Relaxed structures: MoP2

Films of MoP2 with (100) faces were cut to different thicknesses. Each has the bulk's composition, and bare surfaces. The in-plane lattice was held at the bulk's, and all atoms relaxed.

The (100) surface of MoP2 (Cmc21), 4.7 Å film, relaxed in r2SCAN:
18
Lattice="11.1969 0 0 0 5.0014 0 0 0 16.1236" pbc="T T F"
P 2.401 1.566 6.462
P 8.796 4.067 6.462
P 10.37 0.572 6.601
Mo 4.554 2.456 6.622
P 0.827 3.073 6.601
Mo 6.643 4.957 6.622
Mo 1.079 0.047 8.062
P 4.791 0.624 8.062
P 7.792 1.476 8.062
Mo 10.118 2.547 8.062
P 6.406 3.125 8.062
P 3.405 3.977 8.062
P 10.37 0.572 9.522
Mo 4.554 2.456 9.501
P 0.827 3.073 9.522
Mo 6.643 4.957 9.501
P 2.401 1.566 9.662
P 8.796 4.067 9.662

The (100) surface of MoP2 (Cmc21), 4.7 Å film, relaxed in PBEsol:
18
Lattice="11.1394 0 0 0 4.9538 0 0 0 16.1236" pbc="T T F"
P 2.424 1.549 6.518
P 8.715 4.026 6.518
P 10.329 0.578 6.589
Mo 4.582 2.441 6.619
P 0.81 3.055 6.589
Mo 6.558 4.918 6.619
Mo 1.079 0.071 8.062
P 4.737 0.6 8.062
P 7.791 1.421 8.062
Mo 10.061 2.548 8.062
P 6.402 3.077 8.062
P 3.348 3.898 8.062
P 10.329 0.578 9.534
Mo 4.582 2.441 9.504
P 0.81 3.055 9.534
Mo 6.558 4.918 9.504
P 2.424 1.549 9.606
P 8.715 4.026 9.606

The (100) surface of MoP2 (Cmc21), 4.7 Å film, relaxed in r2SCAN+rVV10:
18
Lattice="11.1798 0 0 0 4.9895 0 0 0 16.1236" pbc="T T F"
P 2.403 1.56 6.464
P 8.776 4.055 6.464
P 10.354 0.571 6.599
Mo 4.559 2.454 6.619
P 0.826 3.065 6.599
Mo 6.621 4.949 6.619
Mo 1.079 0.049 8.062
P 4.778 0.622 8.062
P 7.784 1.467 8.062
Mo 10.101 2.544 8.062
P 6.402 3.117 8.062
P 3.396 3.962 8.062
P 10.354 0.571 9.525
Mo 4.559 2.454 9.505
P 0.826 3.065 9.525
Mo 6.621 4.949 9.505
P 2.403 1.56 9.659
P 8.776 4.055 9.659

The (100) surface of MoP2 (Cmc21), 6.2 Å film, relaxed in r2SCAN:
24
Lattice="11.1969 0 0 0 5.0014 0 0 0 17.6854" pbc="T T F"
P 10.411 0.631 6.319
P 0.786 3.132 6.319
P 2.364 1.618 6.581
P 8.833 4.119 6.581
Mo 4.536 2.422 6.709
Mo 6.661 4.923 6.709
Mo 10.167 2.491 7.951
Mo 1.03 4.991 7.951
P 4.791 0.592 8.147
P 7.852 1.47 8.058
P 6.406 3.093 8.147
P 3.344 3.971 8.058
P 10.389 0.592 9.538
P 0.808 3.093 9.538
P 2.254 1.47 9.628
P 8.943 3.971 9.628
Mo 4.568 2.491 9.734
Mo 6.629 4.991 9.734
Mo 10.134 2.422 10.977
Mo 1.063 4.923 10.977
P 7.962 1.618 11.104
P 3.235 4.119 11.104
P 4.813 0.631 11.366
P 6.384 3.132 11.366

The (100) surface of MoP2 (Cmc21), 6.2 Å film, relaxed in PBEsol:
24
Lattice="11.1394 0 0 0 4.9538 0 0 0 17.6854" pbc="T T F"
P 10.375 0.634 6.333
P 0.764 3.111 6.333
P 2.37 1.596 6.622
P 8.77 4.073 6.622
Mo 4.538 2.413 6.717
Mo 6.601 4.89 6.717
Mo 1.019 0 7.967
Mo 10.12 2.477 7.967
P 4.751 0.579 8.15
P 7.85 1.437 8.072
P 6.388 3.056 8.15
P 3.29 3.913 8.072
P 10.321 0.579 9.536
P 0.819 3.056 9.536
P 2.28 1.437 9.614
P 8.859 3.913 9.614
Mo 6.589 0 9.719
Mo 4.551 2.477 9.719
Mo 10.108 2.413 10.968
Mo 1.032 4.89 10.968
P 7.939 1.596 11.063
P 3.2 4.073 11.063
P 4.805 0.634 11.352
P 6.334 3.111 11.352

The (100) surface of MoP2 (Cmc21), 6.2 Å film, relaxed in r2SCAN+rVV10:
24
Lattice="11.1798 0 0 0 4.9895 0 0 0 17.6854" pbc="T T F"
P 10.392 0.63 6.312
P 0.788 3.125 6.312
P 2.37 1.614 6.575
P 8.81 4.109 6.575
Mo 4.546 2.418 6.712
Mo 6.634 4.913 6.712
Mo 10.151 2.487 7.946
Mo 1.029 4.982 7.946
P 7.843 1.463 8.062
P 3.337 3.958 8.062
P 4.78 0.591 8.162
P 6.4 3.085 8.162
P 10.37 0.591 9.523
P 0.81 3.085 9.523
P 2.253 1.463 9.624
P 8.927 3.958 9.624
Mo 4.561 2.487 9.739
Mo 6.619 4.982 9.739
Mo 10.136 2.418 10.973
Mo 1.044 4.913 10.973
P 7.96 1.614 11.11
P 3.22 4.109 11.11
P 4.802 0.63 11.374
P 6.377 3.125 11.374

The (100) surface of MoP2 (Cmc21), 7.8 Å film, relaxed in r2SCAN:
30
Lattice="11.1969 0 0 0 5.0014 0 0 0 19.2472" pbc="T T F"
P 10.452 0.629 6.378
P 0.745 3.13 6.378
P 2.307 1.593 6.594
Mo 4.445 2.433 6.625
P 8.89 4.094 6.594
Mo 6.752 4.934 6.625
P 4.809 0.592 7.995
Mo 10.172 2.494 8.039
P 6.388 3.092 7.995
Mo 1.025 4.995 8.039
P 7.855 1.485 8.051
P 3.342 3.985 8.051
P 10.403 0.607 9.624
P 2.264 1.51 9.624
Mo 4.571 2.495 9.624
P 0.794 3.107 9.624
P 8.933 4.011 9.624
Mo 6.626 4.995 9.624
P 7.855 1.485 11.196
Mo 10.172 2.494 11.208
P 3.342 3.985 11.196
Mo 1.025 4.995 11.208
P 4.809 0.592 11.252
P 6.388 3.092 11.252
Mo 4.445 2.433 12.623
Mo 6.752 4.934 12.623
P 2.307 1.593 12.653
P 8.89 4.094 12.653
P 10.452 0.629 12.869
P 0.745 3.13 12.869

The (100) surface of MoP2 (Cmc21), 7.8 Å film, relaxed in PBEsol:
30
Lattice="11.1394 0 0 0 4.9538 0 0 0 19.2472" pbc="T T F"
P 10.409 0.632 6.408
P 0.731 3.109 6.408
P 2.323 1.579 6.636
Mo 4.465 2.418 6.641
P 8.816 4.055 6.636
Mo 6.674 4.895 6.641
P 4.769 0.575 8.024
P 6.371 3.052 8.024
Mo 1.022 0.006 8.059
P 7.847 1.449 8.063
Mo 10.117 2.483 8.059
P 3.292 3.926 8.063
P 10.344 0.602 9.624
P 2.285 1.491 9.624
Mo 4.554 2.476 9.624
P 0.796 3.079 9.624
P 8.854 3.968 9.624
Mo 6.585 4.953 9.624
Mo 1.022 0.006 11.189
P 4.769 0.575 11.224
P 7.847 1.449 11.184
Mo 10.117 2.483 11.189
P 6.371 3.052 11.224
P 3.292 3.926 11.184
P 2.323 1.579 12.611
Mo 4.465 2.418 12.606
P 8.816 4.055 12.611
Mo 6.674 4.895 12.606
P 10.409 0.632 12.839
P 0.731 3.109 12.839

The (100) surface of MoP2 (Cmc21), 7.8 Å film, relaxed in r2SCAN+rVV10:
30
Lattice="11.1798 0 0 0 4.9895 0 0 0 19.2472" pbc="T T F"
P 10.435 0.632 6.376
P 0.745 3.126 6.376
P 2.308 1.589 6.597
Mo 4.448 2.429 6.624
P 8.872 4.084 6.597
Mo 6.732 4.924 6.624
P 4.799 0.589 8.001
Mo 10.157 2.488 8.041
P 6.381 3.084 8.001
Mo 1.023 4.983 8.041
P 7.847 1.478 8.054
P 3.333 3.973 8.054
P 10.386 0.604 9.624
P 2.265 1.504 9.624
Mo 4.565 2.489 9.624
P 0.794 3.098 9.624
P 8.915 3.999 9.624
Mo 6.615 4.984 9.624
P 4.799 0.589 11.246
P 7.847 1.478 11.194
Mo 10.157 2.488 11.206
P 6.381 3.084 11.246
P 3.333 3.973 11.194
Mo 1.023 4.983 11.206
P 2.308 1.589 12.65
Mo 4.448 2.429 12.624
P 8.872 4.084 12.65
Mo 6.732 4.924 12.624
P 10.435 0.632 12.871
P 0.745 3.126 12.871

The (100) surface of MoP2 (Cmc21), 9.4 Å film, relaxed in r2SCAN:
36
Lattice="11.1969 0 0 0 5.0014 0 0 0 20.8091" pbc="T T F"
P 10.444 0.634 6.343
P 0.753 3.135 6.343
P 2.325 1.608 6.6
Mo 4.472 2.435 6.634
P 8.872 4.108 6.6
Mo 6.725 4.936 6.634
P 4.803 0.586 8.022
Mo 10.165 2.494 8.006
P 6.393 3.087 8.022
Mo 1.032 4.995 8.006
P 7.854 1.477 8.056
P 3.343 3.978 8.056
P 10.411 0.605 9.572
P 2.256 1.51 9.622
P 0.786 3.106 9.572
P 8.941 4.01 9.622
Mo 4.564 2.488 9.656
Mo 6.633 4.988 9.656
P 4.812 0.605 11.237
P 7.854 1.51 11.187
Mo 10.162 2.488 11.153
P 6.385 3.106 11.237
P 3.343 4.01 11.187
Mo 1.034 4.988 11.153
P 10.402 0.586 12.787
P 2.256 1.477 12.753
Mo 4.566 2.494 12.803
P 0.795 3.087 12.787
P 8.941 3.978 12.753
Mo 6.63 4.995 12.803
P 7.923 1.608 14.209
Mo 10.07 2.435 14.175
P 3.274 4.108 14.209
Mo 1.127 4.936 14.175
P 4.846 0.634 14.466
P 6.351 3.135 14.466

The (100) surface of MoP2 (Cmc21), 9.4 Å film, relaxed in r2SCAN+rVV10:
36
Lattice="11.1798 0 0 0 4.9895 0 0 0 20.8091" pbc="T T F"
P 10.424 0.633 6.343
P 0.755 3.128 6.343
P 2.329 1.602 6.602
Mo 4.477 2.433 6.639
P 8.851 4.097 6.602
Mo 6.703 4.927 6.639
P 4.793 0.584 8.033
Mo 10.149 2.49 8.008
P 6.387 3.079 8.033
Mo 1.031 4.984 8.008
P 7.846 1.471 8.063
P 3.334 3.966 8.063
P 10.393 0.603 9.569
P 2.257 1.505 9.622
P 0.787 3.098 9.569
P 8.923 4 9.622
Mo 4.559 2.483 9.659
Mo 6.621 4.977 9.659
Mo 10.148 2.483 11.15
Mo 1.031 4.977 11.15
P 4.803 0.603 11.24
P 7.847 1.505 11.187
P 6.377 3.098 11.24
P 3.333 4 11.187
P 2.256 1.471 12.746
P 8.923 3.966 12.746
P 10.383 0.584 12.776
Mo 4.559 2.49 12.801
P 0.797 3.079 12.776
Mo 6.621 4.984 12.801
P 7.918 1.602 14.207
Mo 10.066 2.433 14.171
P 3.261 4.097 14.207
Mo 1.113 4.927 14.171
P 4.835 0.633 14.466
P 6.345 3.128 14.466
